TiTa2NiAl8 (Fmmm)

TiTa2NiAl8 was modelled from TiTa2CoAl8 (Pmm2; itself made from TiAl2 by substitution) by replacing Co by Ni, then rearranging the Ti and Ni atoms into a pattern of space group Fmmm.

How was it computed?
r2SCAN: meta-GGA DFT (VASP), gave the structure
PET-OMat-S: machine-learned potential, relaxed for itself
GAM: plane-wave DFT (VASP), at the r2SCAN geometry

Computing times, on virtual CPUs of a shared Intel Xeon server
Method | k-points | One run
r2SCAN (VASP) | 6×6×6 | not given
r2SCAN (GPAW) | 6×6×6 | 1.8 h on 8 CPUs
GAM (VASP) | 6×6×6 | not given
PET-OMat-S | n/a | under 1 s on 1 CPU
PBEsol+DMFT (w2dynamics) | 6×6×6 | not given
One run is the wall time to compute the 24-atom cell from scratch, at fixed geometry with those k-points, plus any analysis of its bands, orbitals and charges, which differs between methods. DMFT's k-points and times are for primitive cells, which can have fewer atoms, and one run covers its bands and all the iterations of its loop.

The properties listed below are for a state with no moment on Ni. GAM is a nonseparable gradient functional of the Minnesota family, made for molecules, including those with transition metals. The density of states is a broadened average over interpolated bands, and can be 20% or more from the value at the Fermi level itself.

Where are the atoms?
data_TiTa2NiAl8
_symmetry_space_group_name_H-M 'Fmmm'
_symmetry_Int_Tables_number 69
_cell_length_a 7.839
_cell_length_b 7.849
_cell_length_c 23.78
_cell_angle_alpha 90
_cell_angle_beta 90
_cell_angle_gamma 90
loop_
_atom_site_label
_atom_site_fract_x
_atom_site_fract_y
_atom_site_fract_z
Al1 0 0 0.5
Al2 0 0 0
Al3 0.25 0.25 0
Al4 0.2434 0 0.0905
Al5 0 0.25 0.25
Al6 0.25 0 0.25
Al7 0.25 0.25 0.1674
Ti1 0 0 0.3269
Ni1 0 0 0.1734
Ta1 0 0.2548 0.0801

What is known of its stability?
At 0 K, PET-OMat-S finds no imaginary vibration at the zone centre. In r2SCAN another ordering, of space group Pmm2, lies 17 meV/atom lower.

What does the calculation predict?
Method | Formation energy (eV/atom) | Volume per atom (Å³) | Bulk modulus (GPa) | Density of states within 0.4 eV of E_F (states/eV per atom)
r2SCAN | −0.308 | 15.24 | n/a | 0.39
PET-OMat-S | −0.272 | 15.55 | 121 | n/a
GAM | n/a | n/a | n/a | 0.44

It has no band gap in r2SCAN. The force field EAM has no result, as it relaxes the crystal to another structure. Dynamical mean-field theory (PBEsol+DMFT in w2dynamics; U = 8.5 eV and J = 0.93 eV on Ni d; U = 3.7 eV and J = 0.57 eV on Ti d) describes the paramagnet at 600 K. Such results depend on U and J. The paramagnet is a Fermi liquid. It has a mass enhancement of 1.1 and no large unscreened d moment.